Ti2Rh5Ni2Al5 (P4mm)

Ti2Rh5Ni2Al5 was built from Ti2Rh5Co2Al5 (P4mm; itself made from RhAl by substitution) by replacing Co by Ni.

Method
The geometry is from PBEsol (420 eV cutoff) under symmetry constraints. Values from the machine-learned potential SevenNet-l3i5 follow a separate relaxation.

Computing times, on virtual CPUs of a shared Intel Xeon (Granite Rapids) server
Method | k-points | One run
PBEsol | 11×11×2 | 2.2 min on 2 CPUs
SevenNet-l3i5 | n/a | under 1 s on 1 CPU
One run is the wall time to compute the 14-atom cell from scratch, at fixed geometry with those k-points, plus any analysis of its bands, orbitals and charges, which differs between methods.

The density of states is a broadened average over interpolated bands, and can be 20% or more from the value at the Fermi level itself. The properties listed below are for a state with no moment on Ni.

Structure
The crystal is tetragonal (P4mm). Its primitive cell in fractional coordinates:
a, b, c = 2.917, 2.917, 21.645 Å; α, β, γ = 90°, 90°, 90°
Al 0 0 0.0027
Al 0 0 0.1436
Al 0 0 0.2737
Al 0 0 0.5729
Al 0 0 0.861
Ti 0 0 0.423
Ti 0 0 0.722
Ni 0.5 0.5 0.2073
Ni 0.5 0.5 0.7967
Rh 0.5 0.5 0.0733
Rh 0.5 0.5 0.3443
Rh 0.5 0.5 0.5012
Rh 0.5 0.5 0.645
Rh 0.5 0.5 0.9332

Stability
At 0 K, SevenNet-l3i5 finds no imaginary vibration in a supercell of 56 atoms.

Properties
Property | Method and value
Formation energy (eV/atom) | PBEsol gives −0.877, SevenNet-l3i5 gives −0.894
Volume per atom (Å³) | PBEsol gives 13.15, SevenNet-l3i5 gives 13.62
Bulk modulus (GPa) | SevenNet-l3i5 gives 191
Density of states within 0.4 eV of E_F (states/eV per atom) | PBEsol gives 0.58

It has no band gap in PBEsol, and the states at the Fermi level are mainly Ti d and Rh d.